Relaxed structures: CuMn2InSe4

A uniaxial stress strained CuMn2InSe4 along [110]. Positive strain is tensile. Indices refer to the conventional cell of the ordered crystal (I-42m). On the tetragonal axes of the simpler crystal in which Cu and In aren't told apart, [110] is of the type <100>. The atoms and the rest of the lattice relaxed, so that the only stress is the imposed one.

CuMn2InSe4 (I-42m), spin-polarized, relaxed in HSE06:
{"group": "I-42m", "cell": {"a": 5.865, "c": 11.78}, "sites": [["Cu", "2a", 0, 0, 0], ["In", "2b", 0, 0, 0.5], ["Mn", "4d", 0, 0.5, 0.25], ["Se", "8i", 0.2399, 0.2399, 0.8765]]}

CuMn2InSe4 (I-42m), spin-polarized, relaxed in r2SCAN+rVV10:
{"group": "I-42m", "cell": {"a": 5.783, "c": 11.629}, "sites": [["Cu", "2a", 0, 0, 0], ["In", "2b", 0, 0, 0.5], ["Mn", "4d", 0, 0.5, 0.25], ["Se", "8i", 0.2359, 0.2359, 0.8754]]}

CuMn2InSe4 (I-42m), -1% uniaxial strain along [110], spin-polarized, relaxed in HSE06:
{"group": "Fmm2", "cell": {"a": 8.213, "b": 8.296, "c": 11.854}, "sites": [["Cu", "4a", 0, 0, 0.9996], ["In", "4a", 0, 0, 0.4995], ["Mn", "8b", 0.25, 0.25, 0.2495], ["Se", "8c", 0, 0.2397, 0.8771], ["Se", "8d", 0.2396, 0, 0.1239]]}

CuMn2InSe4 (I-42m), -1% uniaxial strain along [110], spin-polarized, relaxed in PBEsol:
{"group": "Fmm2", "cell": {"a": 7.993, "b": 8.077, "c": 11.592}, "sites": [["Cu", "4a", 0, 0, 0.0004], ["In", "4a", 0, 0, 0.5007], ["Mn", "8b", 0.25, 0.25, 0.2506], ["Se", "8c", 0, 0.2332, 0.1269], ["Se", "8d", 0.2333, 0, 0.872]]}

CuMn2InSe4 (I-42m), -1% uniaxial strain along [110], spin-polarized, relaxed in r2SCAN:
{"group": "Fmm2", "cell": {"a": 8.141, "b": 8.224, "c": 11.757}, "sites": [["Cu", "4a", 0, 0, 0.9996], ["In", "4a", 0, 0, 0.4994], ["Mn", "8b", 0.25, 0.25, 0.2495], ["Se", "8c", 0, 0.2363, 0.876], ["Se", "8d", 0.2363, 0, 0.125]]}

CuMn2InSe4 (I-42m), -1% uniaxial strain along [110], spin-polarized, relaxed in r2SCAN+rVV10:
{"group": "Fmm2", "cell": {"a": 8.096, "b": 8.179, "c": 11.709}, "sites": [["Cu", "4a", 0, 0, 0.9996], ["In", "4a", 0, 0, 0.4994], ["Mn", "8b", 0.25, 0.25, 0.2494], ["Se", "8c", 0, 0.2357, 0.8759], ["Se", "8d", 0.2358, 0, 0.1252]]}

CuMn2InSe4 (I-42m), -0.5% uniaxial strain along [110], spin-polarized, relaxed in HSE06:
{"group": "Fmm2", "cell": {"a": 8.255, "b": 8.296, "c": 11.813}, "sites": [["Cu", "4a", 0, 0, 0.0002], ["In", "4a", 0, 0, 0.5003], ["Mn", "8b", 0.25, 0.25, 0.2503], ["Se", "8c", 0, 0.2397, 0.1232], ["Se", "8d", 0.2397, 0, 0.8763]]}

CuMn2InSe4 (I-42m), -0.5% uniaxial strain along [110], spin-polarized, relaxed in PBEsol:
{"group": "Fmm2", "cell": {"a": 8.033, "b": 8.075, "c": 11.555}, "sites": [["Cu", "4a", 0, 0, 0.9998], ["In", "4a", 0, 0, 0.4997], ["Mn", "8b", 0.25, 0.25, 0.2497], ["Se", "8c", 0, 0.2333, 0.8728], ["Se", "8d", 0.2333, 0, 0.1278]]}

CuMn2InSe4 (I-42m), -0.5% uniaxial strain along [110], spin-polarized, relaxed in r2SCAN:
{"group": "Fmm2", "cell": {"a": 8.182, "b": 8.221, "c": 11.72}, "sites": [["Cu", "4a", 0, 0, 0.0002], ["In", "4a", 0, 0, 0.5003], ["Mn", "8b", 0.25, 0.25, 0.2503], ["Se", "8c", 0, 0.2364, 0.1243], ["Se", "8d", 0.2364, 0, 0.8752]]}

CuMn2InSe4 (I-42m), -0.5% uniaxial strain along [110], spin-polarized, relaxed in r2SCAN+rVV10:
{"group": "Fmm2", "cell": {"a": 8.137, "b": 8.178, "c": 11.669}, "sites": [["Cu", "4a", 0, 0, 0.9998], ["In", "4a", 0, 0, 0.4997], ["Mn", "8b", 0.25, 0.25, 0.2497], ["Se", "8c", 0, 0.2358, 0.8756], ["Se", "8d", 0.2358, 0, 0.1249]]}

CuMn2InSe4 (I-42m), +0.5% uniaxial strain along [110], spin-polarized, relaxed in HSE06:
{"group": "Fmm2", "cell": {"a": 8.297, "b": 8.338, "c": 11.736}, "sites": [["Cu", "4a", 0, 0, 0.0002], ["In", "4a", 0, 0, 0.5002], ["Mn", "8b", 0.25, 0.25, 0.2502], ["Se", "8c", 0, 0.24, 0.1232], ["Se", "8d", 0.2399, 0, 0.8763]]}

CuMn2InSe4 (I-42m), +0.5% uniaxial strain along [110], spin-polarized, relaxed in PBEsol:
{"group": "Fmm2", "cell": {"a": 8.073, "b": 8.114, "c": 11.477}, "sites": [["Cu", "4a", 0, 0, 0.0002], ["In", "4a", 0, 0, 0.5003], ["Mn", "8b", 0.25, 0.25, 0.2503], ["Se", "8c", 0, 0.2334, 0.1273], ["Se", "8d", 0.2335, 0, 0.8721]]}

CuMn2InSe4 (I-42m), +0.5% uniaxial strain along [110], spin-polarized, relaxed in r2SCAN:
{"group": "Fmm2", "cell": {"a": 8.221, "b": 8.264, "c": 11.642}, "sites": [["Cu", "4a", 0, 0, 0.0002], ["In", "4a", 0, 0, 0.5003], ["Mn", "8b", 0.25, 0.25, 0.2503], ["Se", "8c", 0, 0.2366, 0.1243], ["Se", "8d", 0.2366, 0, 0.8752]]}

CuMn2InSe4 (I-42m), +0.5% uniaxial strain along [110], spin-polarized, relaxed in r2SCAN+rVV10:
{"group": "Fmm2", "cell": {"a": 8.177, "b": 8.219, "c": 11.589}, "sites": [["Cu", "4a", 0, 0, 0.0002], ["In", "4a", 0, 0, 0.5003], ["Mn", "8b", 0.25, 0.25, 0.2503], ["Se", "8c", 0, 0.236, 0.1244], ["Se", "8d", 0.236, 0, 0.8751]]}

CuMn2InSe4 (I-42m), +1% uniaxial strain along [110], spin-polarized, relaxed in HSE06:
{"group": "Fmm2", "cell": {"a": 8.297, "b": 8.379, "c": 11.697}, "sites": [["Cu", "4a", 0, 0, 0.0004], ["In", "4a", 0, 0, 0.5005], ["Mn", "8b", 0.25, 0.25, 0.2505], ["Se", "8c", 0, 0.2402, 0.123], ["Se", "8d", 0.24, 0, 0.876]]}

CuMn2InSe4 (I-42m), +1% uniaxial strain along [110], spin-polarized, relaxed in PBEsol:
{"group": "Fmm2", "cell": {"a": 8.071, "b": 8.155, "c": 11.438}, "sites": [["Cu", "4a", 0, 0, 0.9996], ["In", "4a", 0, 0, 0.4994], ["Mn", "8b", 0.25, 0.25, 0.2494], ["Se", "8c", 0, 0.2334, 0.8729], ["Se", "8d", 0.2336, 0, 0.1282]]}

CuMn2InSe4 (I-42m), +1% uniaxial strain along [110], spin-polarized, relaxed in r2SCAN:
{"group": "Fmm2", "cell": {"a": 8.222, "b": 8.305, "c": 11.602}, "sites": [["Cu", "4a", 0, 0, 0.9996], ["In", "4a", 0, 0, 0.4994], ["Mn", "8b", 0.25, 0.25, 0.2494], ["Se", "8c", 0, 0.2366, 0.8759], ["Se", "8d", 0.2367, 0, 0.1251]]}

CuMn2InSe4 (I-42m), +1% uniaxial strain along [110], spin-polarized, relaxed in r2SCAN+rVV10:
{"group": "Fmm2", "cell": {"a": 8.177, "b": 8.26, "c": 11.548}, "sites": [["Cu", "4a", 0, 0, 0.0004], ["In", "4a", 0, 0, 0.5006], ["Mn", "8b", 0.25, 0.25, 0.2506], ["Se", "8c", 0, 0.2361, 0.1242], ["Se", "8d", 0.2361, 0, 0.8748]]}

CuMn2InSe4 (I-42m), +1% uniaxial strain along [110], other dimensions held, spin-polarized, relaxed in HSE06:
{"group": "Fmm2", "cell": {"a": 8.296, "b": 8.379, "c": 11.782}, "sites": [["Cu", "4a", 0, 0, 0.0003], ["In", "4a", 0, 0, 0.5005], ["Mn", "8b", 0.25, 0.25, 0.2505], ["Se", "8c", 0, 0.2403, 0.123], ["Se", "8d", 0.2402, 0, 0.8761]]}

CuMn2InSe4 (I-42m), +1% uniaxial strain along [110], other dimensions held, spin-polarized, relaxed in PBEsol:
{"group": "Fmm2", "cell": {"a": 8.074, "b": 8.155, "c": 11.516}, "sites": [["Cu", "4a", 0, 0, 0.0004], ["In", "4a", 0, 0, 0.5006], ["Mn", "8b", 0.25, 0.25, 0.2506], ["Se", "8c", 0, 0.2335, 0.1269], ["Se", "8d", 0.2336, 0, 0.872]]}

CuMn2InSe4 (I-42m), +1% uniaxial strain along [110], other dimensions held, spin-polarized, relaxed in r2SCAN:
{"group": "Fmm2", "cell": {"a": 8.223, "b": 8.305, "c": 11.679}, "sites": [["Cu", "4a", 0, 0, 0.0004], ["In", "4a", 0, 0, 0.5006], ["Mn", "8b", 0.25, 0.25, 0.2505], ["Se", "8c", 0, 0.2368, 0.124], ["Se", "8d", 0.2368, 0, 0.875]]}

CuMn2InSe4 (I-42m), +1% uniaxial strain along [110], other dimensions held, spin-polarized, relaxed in r2SCAN+rVV10:
{"group": "Fmm2", "cell": {"a": 8.178, "b": 8.26, "c": 11.627}, "sites": [["Cu", "4a", 0, 0, 0.0004], ["In", "4a", 0, 0, 0.5006], ["Mn", "8b", 0.25, 0.25, 0.2505], ["Se", "8c", 0, 0.2362, 0.1241], ["Se", "8d", 0.2362, 0, 0.8749]]}
